Relaxed structures: Sn2Cd2SSe3

In Sn2Cd2SSe3, every Sn atom was replaced by Mn, Pt or Pb. Each began in the structure of Sn2Cd2SSe3, and the atoms and the lattice relaxed within its symmetry.

Mn2Cd2SSe3 (R3m), spin-polarized, not the ground state, relaxed in PBEsol:
{"group": "R3m", "cell": {"a": 3.811, "c": 37.841}, "sites": [["Cd", "3a", 0, 0, 0.5045], ["Cd", "3a", 0, 0, 0.7492], ["Mn", "3a", 0, 0, 0.2493], ["Mn", "3a", 0, 0, 0.9967], ["S", "3a", 0, 0, 0.8812], ["Se", "3a", 0, 0, 0.1268], ["Se", "3a", 0, 0, 0.3688], ["Se", "3a", 0, 0, 0.6236]]}

Pt2Cd2SSe3 (R3m), unstable to distortion according to a learned potential, relaxed in PBEsol:
{"group": "R3m", "cell": {"a": 3.835, "c": 36.454}, "sites": [["Cd", "3a", 0, 0, 0.5065], ["Cd", "3a", 0, 0, 0.7487], ["Pt", "3a", 0, 0, 0.2487], ["Pt", "3a", 0, 0, 0.996], ["S", "3a", 0, 0, 0.8868], ["Se", "3a", 0, 0, 0.1274], ["Se", "3a", 0, 0, 0.3633], ["Se", "3a", 0, 0, 0.6226]]}

Pb2Cd2SSe3 (R3m), relaxed in r2SCAN:
{"group": "R3m", "cell": {"a": 4.145, "c": 40.843}, "sites": [["Cd", "3a", 0, 0, 0.4992], ["Cd", "3a", 0, 0, 0.7544], ["Pb", "3a", 0, 0, 0.003], ["Pb", "3a", 0, 0, 0.2442], ["S", "3a", 0, 0, 0.8672], ["Se", "3a", 0, 0, 0.1263], ["Se", "3a", 0, 0, 0.3825], ["Se", "3a", 0, 0, 0.6232]]}

Pb2Cd2SSe3 (R3m), relaxed in PBEsol:
{"group": "R3m", "cell": {"a": 4.102, "c": 40.299}, "sites": [["Cd", "3a", 0, 0, 0.2456], ["Cd", "3a", 0, 0, 0.5007], ["Pb", "3a", 0, 0, 0.7561], ["Pb", "3a", 0, 0, 0.9969], ["S", "3a", 0, 0, 0.133], ["Se", "3a", 0, 0, 0.3768], ["Se", "3a", 0, 0, 0.6173], ["Se", "3a", 0, 0, 0.8736]]}

Pb2Cd2SSe3 (R3m), held on the lattice of Sn2Cd2SSe3, relaxed in r2SCAN:
{"group": "R3m", "cell": {"a": 4.108, "c": 40.045}, "sites": [["Cd", "3a", 0, 0, 0.4992], ["Cd", "3a", 0, 0, 0.7544], ["Pb", "3a", 0, 0, 0.003], ["Pb", "3a", 0, 0, 0.244], ["S", "3a", 0, 0, 0.8672], ["Se", "3a", 0, 0, 0.1264], ["Se", "3a", 0, 0, 0.3826], ["Se", "3a", 0, 0, 0.6233]]}

Pb2Cd2SSe3 (R3m), held on the lattice of Sn2Cd2SSe3, relaxed in PBEsol:
{"group": "R3m", "cell": {"a": 4.069, "c": 39.474}, "sites": [["Cd", "3a", 0, 0, 0.2456], ["Cd", "3a", 0, 0, 0.5007], ["Pb", "3a", 0, 0, 0.7562], ["Pb", "3a", 0, 0, 0.9969], ["S", "3a", 0, 0, 0.133], ["Se", "3a", 0, 0, 0.3768], ["Se", "3a", 0, 0, 0.6172], ["Se", "3a", 0, 0, 0.8735]]}
